Relaxed structures: InGa3Sb3As

A uniaxial stress strained InGa3Sb3As along [100]. Positive strain is tensile. Indices refer to the conventional cell of the ordered crystal (Pmm2). The atoms and the rest of the lattice relaxed, so that the only stress is the imposed one.

InGa3Sb3As (Pmm2), relaxed in SOGGA (VASP):
{"group": "Pmm2", "cell": {"a": 4.297, "b": 8.638, "c": 6.047}, "sites": [["As", "1b", 0, 0.5, 0.2571], ["Ga", "1d", 0.5, 0.5, 0.4762], ["Ga", "2g", 0, 0.271, 0.0096], ["In", "1c", 0.5, 0, 0.5099], ["Sb", "1a", 0, 0, 0.2218], ["Sb", "2h", 0.5, 0.2691, 0.758]]}

InGa3Sb3As (Pmm2), -0.75% uniaxial strain along [100], relaxed in r2SCAN (our DFT code):
{"group": "Pmm2", "cell": {"a": 4.295, "b": 8.703, "c": 6.122}, "sites": [["As", "1b", 0, 0.5, 0.2559], ["Ga", "1d", 0.5, 0.5, 0.4778], ["Ga", "2g", 0, 0.2708, 0.0098], ["In", "1c", 0.5, 0, 0.51], ["Sb", "1a", 0, 0, 0.2219], ["Sb", "2h", 0.5, 0.2689, 0.7574]]}

InGa3Sb3As (Pmm2), -0.75% uniaxial strain along [100], relaxed in PBEsol (our DFT code):
{"group": "Pmm2", "cell": {"a": 4.282, "b": 8.672, "c": 6.092}, "sites": [["As", "1b", 0, 0.5, 0.2562], ["Ga", "1d", 0.5, 0.5, 0.4772], ["Ga", "2g", 0, 0.2707, 0.0099], ["In", "1c", 0.5, 0, 0.5103], ["Sb", "1a", 0, 0, 0.2218], ["Sb", "2h", 0.5, 0.2689, 0.7573]]}

InGa3Sb3As (Pmm2), +0.75% uniaxial strain along [100], relaxed in r2SCAN (our DFT code):
{"group": "Pmm2", "cell": {"a": 4.36, "b": 8.7, "c": 6.082}, "sites": [["As", "1b", 0, 0.5, 0.2569], ["Ga", "1d", 0.5, 0.5, 0.4773], ["Ga", "2g", 0, 0.2709, 0.0088], ["In", "1c", 0.5, 0, 0.5082], ["Sb", "1a", 0, 0, 0.2229], ["Sb", "2h", 0.5, 0.2686, 0.7585]]}

InGa3Sb3As (Pmm2), +0.75% uniaxial strain along [100], relaxed in PBEsol (our DFT code):
{"group": "Pmm2", "cell": {"a": 4.346, "b": 8.669, "c": 6.05}, "sites": [["As", "1b", 0, 0.5, 0.2574], ["Ga", "1d", 0.5, 0.5, 0.4766], ["Ga", "2g", 0, 0.2708, 0.0089], ["In", "1c", 0.5, 0, 0.5085], ["Sb", "1a", 0, 0, 0.2228], ["Sb", "2h", 0.5, 0.2687, 0.7585]]}

InGa3Sb3As (Pmm2), +1.5% uniaxial strain along [100], relaxed in r2SCAN (our DFT code):
{"group": "Pmm2", "cell": {"a": 4.393, "b": 8.692, "c": 6.063}, "sites": [["As", "1b", 0, 0.5, 0.2576], ["Ga", "1d", 0.5, 0.5, 0.4769], ["Ga", "2g", 0, 0.271, 0.0081], ["In", "1c", 0.5, 0, 0.507], ["Sb", "1a", 0, 0, 0.2237], ["Sb", "2h", 0.5, 0.2686, 0.7593]]}

InGa3Sb3As (Pmm2), +1.5% uniaxial strain along [100], relaxed in PBEsol (our DFT code):
{"group": "Pmm2", "cell": {"a": 4.379, "b": 8.661, "c": 6.029}, "sites": [["As", "1b", 0, 0.5, 0.2581], ["Ga", "1d", 0.5, 0.5, 0.476], ["Ga", "2g", 0, 0.271, 0.0082], ["In", "1c", 0.5, 0, 0.5072], ["Sb", "1a", 0, 0, 0.2236], ["Sb", "2h", 0.5, 0.2686, 0.7594]]}

InGa3Sb3As (Pmm2), +1.5% uniaxial strain along [100], relaxed in SOGGA (VASP):
{"group": "Pmm2", "cell": {"a": 4.361, "b": 8.624, "c": 6.006}, "sites": [["As", "1b", 0, 0.5, 0.2586], ["Ga", "1d", 0.5, 0.5, 0.4752], ["Ga", "2g", 0, 0.2712, 0.0082], ["In", "1c", 0.5, 0, 0.5074], ["Sb", "1a", 0, 0, 0.2232], ["Sb", "2h", 0.5, 0.269, 0.7596]]}

InGa3Sb3As (Pmm2), +1.5% uniaxial strain along [100], other dimensions held, relaxed in r2SCAN (our DFT code):
{"group": "Pmm2", "cell": {"a": 4.393, "b": 8.701, "c": 6.102}, "sites": [["As", "1b", 0, 0.5, 0.2572], ["Ga", "1d", 0.5, 0.5, 0.4773], ["Ga", "2g", 0, 0.271, 0.0082], ["In", "1c", 0.5, 0, 0.507], ["Sb", "1a", 0, 0, 0.2239], ["Sb", "2h", 0.5, 0.2685, 0.7591]]}

InGa3Sb3As (Pmm2), +1.5% uniaxial strain along [100], other dimensions held, relaxed in PBEsol (our DFT code):
{"group": "Pmm2", "cell": {"a": 4.379, "b": 8.67, "c": 6.071}, "sites": [["As", "1b", 0, 0.5, 0.2577], ["Ga", "1d", 0.5, 0.5, 0.4764], ["Ga", "2g", 0, 0.2709, 0.0082], ["In", "1c", 0.5, 0, 0.5072], ["Sb", "1a", 0, 0, 0.2239], ["Sb", "2h", 0.5, 0.2686, 0.7592]]}
